Relaxed structures: Nb2WSi3C6

In Nb2WSi3C6, one C atom in 24 (site 1 of 6) was replaced by Ge, As or Sn. All runs used one cell of 48 atoms, in which the atoms and the lattice relaxed.

Nb2WSi3C6 (P3m1), relaxed in vdW-DF2 (VASP):
{"group": "P3m1", "cell": {"a": 3.245, "c": 16.744}, "sites": [["C", "1a", 0, 0, 0.4441], ["C", "1a", 0, 0, 0.8142], ["C", "1b", "1/3", "2/3", 0.118], ["C", "1b", "1/3", "2/3", 0.6313], ["C", "1c", "2/3", "1/3", 0.269], ["C", "1c", "2/3", "1/3", 0.9653], ["Nb", "1a", 0, 0, 0.6806], ["Nb", "1b", "1/3", "2/3", 0.5031], ["Si", "1b", "1/3", "2/3", 0.0014], ["Si", "1c", "2/3", "1/3", 0.1538], ["Si", "1c", "2/3", "1/3", 0.8484], ["W", "1a", 0, 0, 0.3247]]}

Nb2WSi3C6 (P3m1), relaxed in HSE06 (our DFT code):
{"group": "P3m1", "cell": {"a": 3.176, "c": 16.315}, "sites": [["C", "1a", 0, 0, 0.4447], ["C", "1a", 0, 0, 0.8136], ["C", "1b", "1/3", "2/3", 0.1186], ["C", "1b", "1/3", "2/3", 0.6311], ["C", "1c", "2/3", "1/3", 0.2704], ["C", "1c", "2/3", "1/3", 0.9652], ["Nb", "1a", 0, 0, 0.68], ["Nb", "1b", "1/3", "2/3", 0.5032], ["Si", "1b", "1/3", "2/3", 0.0009], ["Si", "1c", "2/3", "1/3", 0.1533], ["Si", "1c", "2/3", "1/3", 0.8473], ["W", "1a", 0, 0, 0.3255]]}

Ge substituting for C (site 1 of 6) in Nb2WSi3C6 (P3m1), 1 in 24, relaxed in r2SCAN (our DFT code):
{"group": "P3m1", "cell": {"a": 6.461, "c": 16.442}, "sites": [["C", "1a", 0, 0, 0.6313], ["C", "1b", "1/3", "2/3", 0.45], ["C", "1b", "1/3", "2/3", 0.8076], ["C", "1c", "2/3", "1/3", 0.2726], ["C", "1c", "2/3", "1/3", 0.966], ["C", "3d", 0.0025, 0.5013, 0.1196], ["C", "3d", 0.1702, 0.3403, 0.2766], ["C", "3d", 0.1702, 0.3404, 0.9593], ["C", "3d", 0.3336, 0.1668, 0.4459], ["C", "3d", 0.3345, 0.1672, 0.8121], ["C", "3d", 0.501, 0.002, 0.6309], ["Ge", "1a", 0, 0, 0.1183], ["Nb", "1a", 0, 0, 0.5034], ["Nb", "1b", "1/3", "2/3", 0.676], ["Nb", "3d", 0.3335, 0.1667, 0.6786], ["Nb", "3d", 0.5013, 0.0027, 0.5034], ["Si", "1a", 0, 0, 0.9829], ["Si", "1c", "2/3", "1/3", 0.1561], ["Si", "1c", "2/3", "1/3", 0.8464], ["Si", "3d", 0.0022, 0.5011, 0], ["Si", "3d", 0.1687, 0.3375, 0.8427], ["Si", "3d", 0.1849, 0.3697, 0.1615], ["W", "1b", "1/3", "2/3", 0.3306], ["W", "3d", 0.3328, 0.1664, 0.3273]]}

Ge substituting for C (site 1 of 6) in Nb2WSi3C6 (P3m1), 1 in 24, relaxed in PBEsol (our DFT code):
{"group": "P3m1", "cell": {"a": 6.434, "c": 16.387}, "sites": [["C", "1a", 0, 0, 0.6318], ["C", "1b", "1/3", "2/3", 0.4494], ["C", "1b", "1/3", "2/3", 0.8065], ["C", "1c", "2/3", "1/3", 0.2718], ["C", "1c", "2/3", "1/3", 0.9659], ["C", "3d", 0.0019, 0.501, 0.1194], ["C", "3d", 0.1678, 0.3355, 0.2773], ["C", "3d", 0.1705, 0.341, 0.959], ["C", "3d", 0.3329, 0.1665, 0.447], ["C", "3d", 0.3345, 0.1673, 0.8116], ["C", "3d", 0.5013, 0.0026, 0.6311], ["Ge", "1a", 0, 0, 0.1175], ["Nb", "1a", 0, 0, 0.5047], ["Nb", "1b", "1/3", "2/3", 0.6753], ["Nb", "3d", 0.3336, 0.1668, 0.6787], ["Nb", "3d", 0.5009, 0.0019, 0.5041], ["Si", "1a", 0, 0, 0.9811], ["Si", "1c", "2/3", "1/3", 0.1552], ["Si", "1c", "2/3", "1/3", 0.846], ["Si", "3d", 0.0024, 0.5012, 0.9998], ["Si", "3d", 0.1689, 0.3377, 0.8419], ["Si", "3d", 0.1854, 0.3708, 0.162], ["W", "1b", "1/3", "2/3", 0.3302], ["W", "3d", 0.3365, 0.1683, 0.3281]]}

Ge substituting for C (site 1 of 6) in Nb2WSi3C6 (P3m1), 1 in 24, relaxed in vdW-DF2 (VASP):
{"group": "P3m1", "cell": {"a": 6.59, "c": 16.802}, "sites": [["C", "1a", 0, 0, 0.6315], ["C", "1b", "1/3", "2/3", 0.4505], ["C", "1b", "1/3", "2/3", 0.8075], ["C", "1c", "2/3", "1/3", 0.2723], ["C", "1c", "2/3", "1/3", 0.9659], ["C", "3d", 0.0049, 0.5024, 0.1198], ["C", "3d", 0.1698, 0.3396, 0.9591], ["C", "3d", 0.1714, 0.3428, 0.2759], ["C", "3d", 0.3337, 0.1668, 0.4457], ["C", "3d", 0.3346, 0.1673, 0.8116], ["C", "3d", 0.5008, 0.0017, 0.6313], ["Ge", "1a", 0, 0, 0.1183], ["Nb", "1a", 0, 0, 0.5034], ["Nb", "1b", "1/3", "2/3", 0.676], ["Nb", "3d", 0.3334, 0.1667, 0.6781], ["Nb", "3d", 0.5016, 0.0031, 0.5035], ["Si", "1a", 0, 0, 0.9839], ["Si", "1c", "2/3", "1/3", 0.1569], ["Si", "1c", "2/3", "1/3", 0.8468], ["Si", "3d", 0.0021, 0.501, 0.0003], ["Si", "3d", 0.1688, 0.3375, 0.8434], ["Si", "3d", 0.1842, 0.3684, 0.1614], ["W", "1b", "1/3", "2/3", 0.3309], ["W", "3d", 0.3316, 0.1658, 0.3272]]}

Ge substituting for C (site 1 of 6) in Nb2WSi3C6 (P3m1), 1 in 24, relaxed in HSE06 (our DFT code):
{"group": "P3m1", "cell": {"a": 6.442, "c": 16.369}, "sites": [["C", "1a", 0, 0, 0.6312], ["C", "1b", "1/3", "2/3", 0.4519], ["C", "1b", "1/3", "2/3", 0.8069], ["C", "1c", "2/3", "1/3", 0.2742], ["C", "1c", "2/3", "1/3", 0.9658], ["C", "3d", 0.0021, 0.5011, 0.1198], ["C", "3d", 0.1703, 0.3407, 0.9591], ["C", "3d", 0.1726, 0.3452, 0.2771], ["C", "3d", 0.3342, 0.1671, 0.4457], ["C", "3d", 0.3344, 0.1672, 0.8115], ["C", "3d", 0.501, 0.0021, 0.6311], ["Ge", "1a", 0, 0, 0.1182], ["Nb", "1a", 0, 0, 0.5035], ["Nb", "1b", "1/3", "2/3", 0.6756], ["Nb", "3d", 0.3332, 0.1666, 0.678], ["Nb", "3d", 0.5018, 0.0036, 0.5037], ["Si", "1a", 0, 0, 0.9822], ["Si", "1c", "2/3", "1/3", 0.1565], ["Si", "1c", "2/3", "1/3", 0.846], ["Si", "3d", 0.0021, 0.501, 0.9998], ["Si", "3d", 0.1688, 0.3376, 0.8423], ["Si", "3d", 0.1853, 0.3705, 0.1613], ["W", "1b", "1/3", "2/3", 0.3318], ["W", "3d", 0.3288, 0.1644, 0.3277]]}

As substituting for C (site 1 of 6) in Nb2WSi3C6 (P3m1), 1 in 24, relaxed in r2SCAN (our DFT code):
{"group": "P3m1", "cell": {"a": 6.445, "c": 16.464}, "sites": [["As", "1a", 0, 0, 0.1174], ["C", "1a", 0, 0, 0.6316], ["C", "1b", "1/3", "2/3", 0.4489], ["C", "1b", "1/3", "2/3", 0.8089], ["C", "1c", "2/3", "1/3", 0.2703], ["C", "1c", "2/3", "1/3", 0.9662], ["C", "3d", 0.0024, 0.5012, 0.1191], ["C", "3d", 0.1669, 0.3337, 0.2759], ["C", "3d", 0.1696, 0.3391, 0.9601], ["C", "3d", 0.331, 0.1655, 0.4466], ["C", "3d", 0.3344, 0.1672, 0.8127], ["C", "3d", 0.5009, 0.0019, 0.6304], ["Nb", "1a", 0, 0, 0.5044], ["Nb", "1b", "1/3", "2/3", 0.6757], ["Nb", "3d", 0.3339, 0.167, 0.6786], ["Nb", "3d", 0.501, 0.002, 0.503], ["Si", "1a", 0, 0, 0.9808], ["Si", "1c", "2/3", "1/3", 0.1562], ["Si", "1c", "2/3", "1/3", 0.8459], ["Si", "3d", 0.0016, 0.5008, 0.9997], ["Si", "3d", 0.1687, 0.3375, 0.8422], ["Si", "3d", 0.1872, 0.3743, 0.1635], ["W", "1b", "1/3", "2/3", 0.3301], ["W", "3d", 0.3386, 0.1693, 0.3278]]}

As substituting for C (site 1 of 6) in Nb2WSi3C6 (P3m1), 1 in 24, relaxed in PBEsol (our DFT code):
{"group": "P3m1", "cell": {"a": 6.42, "c": 16.408}, "sites": [["As", "1a", 0, 0, 0.1167], ["C", "1a", 0, 0, 0.6326], ["C", "1b", "1/3", "2/3", 0.4491], ["C", "1b", "1/3", "2/3", 0.8076], ["C", "1c", "2/3", "1/3", 0.2694], ["C", "1c", "2/3", "1/3", 0.966], ["C", "3d", 0.0021, 0.501, 0.1188], ["C", "3d", 0.1654, 0.3308, 0.2767], ["C", "3d", 0.1699, 0.3399, 0.9596], ["C", "3d", 0.3295, 0.1648, 0.4475], ["C", "3d", 0.3345, 0.1672, 0.8121], ["C", "3d", 0.5011, 0.0023, 0.6305], ["Nb", "1a", 0, 0, 0.5061], ["Nb", "1b", "1/3", "2/3", 0.6751], ["Nb", "3d", 0.3343, 0.1671, 0.6788], ["Nb", "3d", 0.5009, 0.0018, 0.5036], ["Si", "1a", 0, 0, 0.9792], ["Si", "1c", "2/3", "1/3", 0.1549], ["Si", "1c", "2/3", "1/3", 0.8457], ["Si", "3d", 0.002, 0.501, 0.9994], ["Si", "3d", 0.1689, 0.3377, 0.8414], ["Si", "3d", 0.1875, 0.3749, 0.1639], ["W", "1b", "1/3", "2/3", 0.3302], ["W", "3d", 0.3421, 0.1711, 0.3284]]}

As substituting for C (site 1 of 6) in Nb2WSi3C6 (P3m1), 1 in 24, relaxed in vdW-DF2 (VASP):
{"group": "P3m1", "cell": {"a": 6.573, "c": 16.832}, "sites": [["As", "1a", 0, 0, 0.1174], ["C", "1a", 0, 0, 0.6316], ["C", "1b", "1/3", "2/3", 0.4496], ["C", "1b", "1/3", "2/3", 0.8088], ["C", "1c", "2/3", "1/3", 0.2702], ["C", "1c", "2/3", "1/3", 0.9662], ["C", "3d", 0.0041, 0.5021, 0.1194], ["C", "3d", 0.1684, 0.3368, 0.2748], ["C", "3d", 0.1692, 0.3385, 0.9599], ["C", "3d", 0.3315, 0.1657, 0.4464], ["C", "3d", 0.3345, 0.1672, 0.8122], ["C", "3d", 0.5008, 0.0015, 0.6307], ["Nb", "1a", 0, 0, 0.504], ["Nb", "1b", "1/3", "2/3", 0.6755], ["Nb", "3d", 0.3338, 0.1669, 0.6779], ["Nb", "3d", 0.5012, 0.0025, 0.5032], ["Si", "1a", 0, 0, 0.9816], ["Si", "1c", "2/3", "1/3", 0.1574], ["Si", "1c", "2/3", "1/3", 0.8462], ["Si", "3d", 0.0014, 0.5007, 0.0002], ["Si", "3d", 0.1688, 0.3375, 0.8428], ["Si", "3d", 0.1869, 0.3738, 0.1635], ["W", "1b", "1/3", "2/3", 0.3307], ["W", "3d", 0.3366, 0.1683, 0.3276]]}

As substituting for C (site 1 of 6) in Nb2WSi3C6 (P3m1), 1 in 24, relaxed in HSE06 (our DFT code):
{"group": "P3m1", "cell": {"a": 6.422, "c": 16.402}, "sites": [["As", "1a", 0, 0, 0.1172], ["C", "1a", 0, 0, 0.6319], ["C", "1b", "1/3", "2/3", 0.4487], ["C", "1b", "1/3", "2/3", 0.8082], ["C", "1c", "2/3", "1/3", 0.2691], ["C", "1c", "2/3", "1/3", 0.9662], ["C", "3d", 0.0028, 0.5014, 0.1191], ["C", "3d", 0.1652, 0.3304, 0.2767], ["C", "3d", 0.1697, 0.3393, 0.9598], ["C", "3d", 0.3299, 0.1649, 0.4473], ["C", "3d", 0.3344, 0.1672, 0.8124], ["C", "3d", 0.501, 0.0021, 0.6303], ["Nb", "1a", 0, 0, 0.5052], ["Nb", "1b", "1/3", "2/3", 0.675], ["Nb", "3d", 0.334, 0.167, 0.6784], ["Nb", "3d", 0.501, 0.0019, 0.5031], ["Si", "1a", 0, 0, 0.9801], ["Si", "1c", "2/3", "1/3", 0.1549], ["Si", "1c", "2/3", "1/3", 0.8459], ["Si", "3d", 0.002, 0.501, 0.9996], ["Si", "3d", 0.1689, 0.3377, 0.8419], ["Si", "3d", 0.1871, 0.3741, 0.1639], ["W", "1b", "1/3", "2/3", 0.3306], ["W", "3d", 0.3433, 0.1716, 0.3284]]}

Sn substituting for C (site 1 of 6) in Nb2WSi3C6 (P3m1), 1 in 24, relaxed in r2SCAN (our DFT code):
{"group": "P3m1", "cell": {"a": 6.482, "c": 16.503}, "sites": [["C", "1a", 0, 0, 0.6316], ["C", "1b", "1/3", "2/3", 0.4484], ["C", "1b", "1/3", "2/3", 0.8054], ["C", "1c", "2/3", "1/3", 0.2706], ["C", "1c", "2/3", "1/3", 0.9658], ["C", "3d", 0.0011, 0.5006, 0.1192], ["C", "3d", 0.1644, 0.3287, 0.2802], ["C", "3d", 0.1716, 0.3432, 0.9571], ["C", "3d", 0.3327, 0.1664, 0.4482], ["C", "3d", 0.3348, 0.1674, 0.8115], ["C", "3d", 0.5014, 0.0027, 0.6305], ["Nb", "1a", 0, 0, 0.5048], ["Nb", "1b", "1/3", "2/3", 0.6738], ["Nb", "3d", 0.3342, 0.1671, 0.678], ["Nb", "3d", 0.5003, 0.0006, 0.5032], ["Si", "1a", 0, 0, 0.9738], ["Si", "1c", "2/3", "1/3", 0.1561], ["Si", "1c", "2/3", "1/3", 0.8454], ["Si", "3d", 0.0029, 0.5015, 0.999], ["Si", "3d", 0.1697, 0.3393, 0.8404], ["Si", "3d", 0.195, 0.3899, 0.1679], ["Sn", "1a", 0, 0, 0.1167], ["W", "1b", "1/3", "2/3", 0.3295], ["W", "3d", 0.3416, 0.1708, 0.3295]]}

Sn substituting for C (site 1 of 6) in Nb2WSi3C6 (P3m1), 1 in 24, relaxed in PBEsol (our DFT code):
{"group": "P3m1", "cell": {"a": 6.448, "c": 16.46}, "sites": [["C", "1a", 0, 0, 0.6325], ["C", "1b", "1/3", "2/3", 0.4475], ["C", "1b", "1/3", "2/3", 0.8045], ["C", "1c", "2/3", "1/3", 0.2695], ["C", "1c", "2/3", "1/3", 0.9657], ["C", "3d", 0.0005, 0.5002, 0.1186], ["C", "3d", 0.1617, 0.3233, 0.2806], ["C", "3d", 0.172, 0.344, 0.9568], ["C", "3d", 0.3318, 0.1659, 0.4495], ["C", "3d", 0.3347, 0.1674, 0.8112], ["C", "3d", 0.5015, 0.0031, 0.6306], ["Nb", "1a", 0, 0, 0.5064], ["Nb", "1b", "1/3", "2/3", 0.6734], ["Nb", "3d", 0.0007, 0.5004, 0.5039], ["Nb", "3d", 0.3346, 0.1673, 0.6783], ["Si", "1a", 0, 0, 0.9709], ["Si", "1c", "2/3", "1/3", 0.1552], ["Si", "1c", "2/3", "1/3", 0.8452], ["Si", "3d", 0.003, 0.5015, 0.9986], ["Si", "3d", 0.1698, 0.3396, 0.8395], ["Si", "3d", 0.1962, 0.3923, 0.169], ["Sn", "1a", 0, 0, 0.115], ["W", "1b", "1/3", "2/3", 0.3283], ["W", "3d", 0.345, 0.1725, 0.3305]]}

Sn substituting for C (site 1 of 6) in Nb2WSi3C6 (P3m1), 1 in 24, relaxed in vdW-DF2 (VASP):
{"group": "P3m1", "cell": {"a": 6.624, "c": 16.854}, "sites": [["C", "1a", 0, 0, 0.6317], ["C", "1b", "1/3", "2/3", 0.4514], ["C", "1b", "1/3", "2/3", 0.8049], ["C", "1c", "2/3", "1/3", 0.2724], ["C", "1c", "2/3", "1/3", 0.966], ["C", "3d", 0.0051, 0.5025, 0.1205], ["C", "3d", 0.1694, 0.3388, 0.2791], ["C", "3d", 0.1713, 0.3427, 0.9565], ["C", "3d", 0.3329, 0.1665, 0.4472], ["C", "3d", 0.335, 0.1675, 0.8107], ["C", "3d", 0.5013, 0.0025, 0.631], ["Nb", "1a", 0, 0, 0.5041], ["Nb", "1b", "1/3", "2/3", 0.6736], ["Nb", "3d", 0.3338, 0.1669, 0.6771], ["Nb", "3d", 0.5016, 0.0031, 0.5037], ["Si", "1a", 0, 0, 0.975], ["Si", "1c", "2/3", "1/3", 0.158], ["Si", "1c", "2/3", "1/3", 0.8457], ["Si", "3d", 0.0029, 0.5014, 0.9995], ["Si", "3d", 0.1698, 0.3396, 0.841], ["Si", "3d", 0.1914, 0.3827, 0.1663], ["Sn", "1a", 0, 0, 0.1159], ["W", "1b", "1/3", "2/3", 0.3325], ["W", "3d", 0.336, 0.168, 0.3288]]}

Sn substituting for C (site 1 of 6) in Nb2WSi3C6 (P3m1), 1 in 24, relaxed in HSE06 (our DFT code):
{"group": "P3m1", "cell": {"a": 6.462, "c": 16.434}, "sites": [["C", "1a", 0, 0, 0.6318], ["C", "1b", "1/3", "2/3", 0.4491], ["C", "1b", "1/3", "2/3", 0.8044], ["C", "1c", "2/3", "1/3", 0.2709], ["C", "1c", "2/3", "1/3", 0.9662], ["C", "3d", 0.0024, 0.5012, 0.1197], ["C", "3d", 0.1645, 0.3289, 0.2805], ["C", "3d", 0.1719, 0.3438, 0.9568], ["C", "3d", 0.3322, 0.1661, 0.4486], ["C", "3d", 0.3348, 0.1674, 0.8111], ["C", "3d", 0.5014, 0.0029, 0.6306], ["Nb", "1a", 0, 0, 0.5053], ["Nb", "1b", "1/3", "2/3", 0.6731], ["Nb", "3d", 0.3343, 0.1672, 0.6777], ["Nb", "3d", 0.5006, 0.0012, 0.5035], ["Si", "1a", 0, 0, 0.9726], ["Si", "1c", "2/3", "1/3", 0.1556], ["Si", "1c", "2/3", "1/3", 0.8456], ["Si", "3d", 0.0033, 0.5017, 0.9991], ["Si", "3d", 0.17, 0.34, 0.8401], ["Si", "3d", 0.1928, 0.3856, 0.1672], ["Sn", "1a", 0, 0, 0.1154], ["W", "1b", "1/3", "2/3", 0.3306], ["W", "3d", 0.3426, 0.1713, 0.3299]]}
